Relaxed structures: Mg2IrSi2

In Mg2IrSi2, every Ir atom was replaced by Cu, Pd or Pt. Each began in the structure of Mg2IrSi2, and the atoms and the lattice relaxed within its symmetry.

Mg2IrSi2 (P4/mbm), relaxed in mBEEF (VASP):
{"group": "P4/mbm", "cell": {"a": 6.17, "c": 4.147}, "sites": [["Ir", "2b", 0, 0, 0.5], ["Mg", "4g", 0.1789, 0.6789, 0], ["Si", "4h", 0.1328, 0.3672, 0.5]]}

Mg2IrSi2 (P4/mbm), relaxed in HSE06 (our DFT code):
{"group": "P4/mbm", "cell": {"a": 6.2, "c": 4.165}, "sites": [["Ir", "2b", 0, 0, 0.5], ["Mg", "4g", 0.1781, 0.6781, 0], ["Si", "4h", 0.1334, 0.3666, 0.5]]}

Mg2CuSi2 (P4/mbm), relaxed in PBEsol (our DFT code):
{"group": "P4/mbm", "cell": {"a": 6.173, "c": 4.277}, "sites": [["Cu", "2b", 0, 0, 0.5], ["Mg", "4g", 0.174, 0.674, 0], ["Si", "4h", 0.1381, 0.3619, 0.5]]}

Mg2CuSi2 (P4/mbm), relaxed in r2SCAN+SOC (our DFT code):
{"group": "P4/mbm", "cell": {"a": 6.209, "c": 4.26}, "sites": [["Cu", "2b", 0, 0, 0.5], ["Mg", "4g", 0.1738, 0.6738, 0], ["Si", "4h", 0.1373, 0.3627, 0.5]]}

Mg2CuSi2 (P4/mbm), relaxed in mBEEF (VASP):
{"group": "P4/mbm", "cell": {"a": 6.193, "c": 4.233}, "sites": [["Cu", "2b", 0, 0, 0.5], ["Mg", "4g", 0.1763, 0.6763, 0], ["Si", "4h", 0.1363, 0.3637, 0.5]]}

Mg2CuSi2 (P4/mbm), relaxed in HSE06 (our DFT code):
{"group": "P4/mbm", "cell": {"a": 6.262, "c": 4.249}, "sites": [["Cu", "2b", 0, 0, 0.5], ["Mg", "4g", 0.1744, 0.6744, 0], ["Si", "4h", 0.1366, 0.3634, 0.5]]}

Mg2PdSi2 (P4/mbm), relaxed in PBEsol (our DFT code):
{"group": "P4/mbm", "cell": {"a": 6.243, "c": 4.267}, "sites": [["Mg", "4g", 0.175, 0.675, 0], ["Pd", "2b", 0, 0, 0.5], ["Si", "4h", 0.1344, 0.3656, 0.5]]}

Mg2PdSi2 (P4/mbm), relaxed in r2SCAN+SOC (our DFT code):
{"group": "P4/mbm", "cell": {"a": 6.293, "c": 4.225}, "sites": [["Mg", "4g", 0.1746, 0.6746, 0], ["Pd", "2b", 0, 0, 0.5], ["Si", "4h", 0.134, 0.366, 0.5]]}

Mg2PdSi2 (P4/mbm), relaxed in mBEEF (VASP):
{"group": "P4/mbm", "cell": {"a": 6.243, "c": 4.216}, "sites": [["Mg", "4g", 0.1764, 0.6764, 0], ["Pd", "2b", 0, 0, 0.5], ["Si", "4h", 0.1338, 0.3662, 0.5]]}

Mg2PdSi2 (P4/mbm), relaxed in HSE06 (our DFT code):
{"group": "P4/mbm", "cell": {"a": 6.275, "c": 4.248}, "sites": [["Mg", "4g", 0.1749, 0.675, 0], ["Pd", "2b", 0, 0, 0.5], ["Si", "4h", 0.1347, 0.3653, 0.5]]}

Mg2PtSi2 (P4/mbm), relaxed in PBEsol (our DFT code):
{"group": "P4/mbm", "cell": {"a": 6.184, "c": 4.36}, "sites": [["Mg", "4g", 0.1755, 0.6755, 0], ["Pt", "2b", 0, 0, 0.5], ["Si", "4h", 0.1337, 0.3663, 0.5]]}

Mg2PtSi2 (P4/mbm), relaxed in r2SCAN+SOC (our DFT code):
{"group": "P4/mbm", "cell": {"a": 6.193, "c": 4.363}, "sites": [["Mg", "4g", 0.1754, 0.6754, 0], ["Pt", "2b", 0, 0, 0.5], ["Si", "4h", 0.1334, 0.3666, 0.5]]}

Mg2PtSi2 (P4/mbm), relaxed in mBEEF (VASP):
{"group": "P4/mbm", "cell": {"a": 6.158, "c": 4.327}, "sites": [["Mg", "4g", 0.1771, 0.6771, 0], ["Pt", "2b", 0, 0, 0.5], ["Si", "4h", 0.133, 0.367, 0.5]]}

Mg2PtSi2 (P4/mbm), relaxed in HSE06 (our DFT code):
{"group": "P4/mbm", "cell": {"a": 6.192, "c": 4.369}, "sites": [["Mg", "4g", 0.1755, 0.6755, 0], ["Pt", "2b", 0, 0, 0.5], ["Si", "4h", 0.1337, 0.3663, 0.5]]}
